Computed properties of LuScTa2O8 (I-4m2)

LuScTa2O8 was derived from ScVO4 (I41/amd) by replacing 50% of the Sc by Lu in an ordered pattern, then replacing V by Ta.

Method
We optimised the atoms and lattice with plane-wave HSE06 in our DFT code, keeping the symmetry. For comparison we relaxed it with r2SCAN (our DFT code) and the machine-learned potential MACE-MPA-0.

Computing times, on virtual CPUs of a shared AMD EPYC server
Method | k-points | One run
HSE06 (our DFT code) | 6×6×6 | 56 s on 6 CPUs
r2SCAN (our DFT code) | 6×6×6 | 54 s on 1 CPU
mBJ (VASP) | 6×6×6 | not given
M06-SX (VASP) | 3×3×3 | not given
HSE06+BSE (VASP) | 5×5×5 | not given
MACE-MPA-0 | n/a | under 1 s on 1 CPU
One run is the wall time to compute the 12-atom cell from scratch, at fixed geometry with those k-points, plus any analysis of its bands, orbitals and charges, which differs between methods. The time of a method with +BSE in its name includes its semilocal bands and screening, but not the run whose gap it borrows.

A machine-learned potential finds that this structure, once disturbed, distorts and gains at least 14 meV per atom.

Structure
The crystal is tetragonal (I-4m2). Its primitive cell in POSCAR format:
LuScTa2O8
1.0
-3.5137 3.5137 3.3069
3.5137 -3.5137 3.3069
3.5137 3.5137 -3.3069
O Lu Sc Ta
8 1 1 2
Direct
0.1213 0.3174 0.8039
0.63 0.927 0.703
0.073 0.776 0.703
0.6826 0.4865 0.8039
0.5135 0.3174 0.1961
0.224 0.927 0.297
0.073 0.37 0.297
0.6826 0.8787 0.1961
0.75 0.25 0.5
0 0 0
0.5 0.5 0
0.25 0.75 0.5

Properties
Property | Method and value
Band gap (eV) | HSE06 gives 5.75, r2SCAN gives 4.49
Formation energy (eV/atom) | HSE06 gives −3.160, r2SCAN gives −3.308
Volume per atom (Å³) | HSE06 gives 13.61, r2SCAN gives 13.55, MACE-MPA-0 gives 13.90
Harmonic-mean electron mass (m_e) | r2SCAN gives 1.221

In HSE06 the gap is direct. mBJ in the program VASP disagrees on the harmonic-mean electron mass, giving 1.561 m_e. TASK in the program GPAW has no result, as it didn't converge within the allowed steps.

Stability
At 0 K, HSE06 finds it unstable, with imaginary vibration at the zone centre (down to 38i cm⁻¹).